Relaxed structures: BaSrMgTeO6

One point defect at a time was put into BaSrMgTeO6: Mg vacancy; Te vacancy; Mg interstitial. The perfect cell has 40 atoms. Its lattice was held, and the atoms relaxed.

A neutral Mg vacancy in BaSrMgTeO6 (F-43m), 40-atom cell, relaxed in PBEsol (VASP):
{"group": "P-43m", "cell": {"a": 8.015}, "sites": [["Ba", "4e", 0.2458, 0.2458, 0.7542], ["Mg", "3c", 0, 0.5, 0.5], ["O", "6f", 0, 0, 0.2645], ["O", "6g", 0.2591, 0.5, 0.5], ["O", "12h", 0, 0.2434, 0.5], ["Sr", "4e", 0.2378, 0.2378, 0.2378], ["Te", "1b", 0.5, 0.5, 0.5], ["Te", "3d", 0, 0, 0.5]]}

A neutral Te vacancy in BaSrMgTeO6 (F-43m), 40-atom cell, spin-polarized, relaxed in PBEsol (VASP):
{"group": "P-43m", "cell": {"a": 8.015}, "sites": [["Ba", "4e", 0.2561, 0.2561, 0.7439], ["Mg", "1a", 0, 0, 0], ["Mg", "3c", 0, 0.5, 0.5], ["O", "6f", 0, 0, 0.2608], ["O", "6g", 0.2544, 0.5, 0.5], ["O", "12h", 0, 0.2427, 0.5], ["Sr", "4e", 0.2656, 0.2656, 0.2656], ["Te", "3d", 0, 0, 0.5]]}

A neutral Mg interstitial in BaSrMgTeO6 (F-43m), 40-atom cell, relaxed in PBEsol (VASP):
41
Lattice="0 8.0153 0 0 0 8.0153 8.0153 0 0" pbc="T T T"
Te 4.079 7.944 0.047
O 4.094 5.925 0.182
O 6.098 7.929 0.182
Sr 1.974 2.034 1.32
O 7.97 4.053 1.898
Sr 6.113 5.91 1.947
Ba 6.002 1.915 1.998
Ba 2.093 6.021 1.998
O 4.146 3.753 2.108
O 0.255 7.877 2.108
O 3.465 0.543 2.432
Mg 2.426 1.582 3.703
O 4.124 5.87 3.746
O 6.153 7.899 3.746
O 0.354 1.831 3.825
O 2.176 3.654 3.825
Mg 0.082 3.925 3.981
Te 4.112 3.965 4.025
Te 0.042 7.911 4.025
O 6.037 3.911 4.107
O 0.097 5.986 4.107
Mg 4.2 7.823 4.114
O 4.169 2.06 4.475
O 1.948 7.853 4.475
O 7.722 0.124 5.899
O 3.884 4.301 5.899
Ba 6.064 5.959 6.025
O 0.09 3.918 6.054
O 4.204 7.819 6.101
Ba 1.993 2.014 6.249
Sr 5.995 1.964 6.161
Sr 2.043 6.028 6.161
O 4.049 2.073 7.794
O 1.935 7.974 7.794
O 6.101 3.993 7.925
O 0.014 5.922 7.925
O 7.97 2.074 8.014
Mg 4.08 4.011 7.995
Te 7.999 4.024 7.979
O 1.934 4.053 8.014
Mg 8.012 7.942 7.995
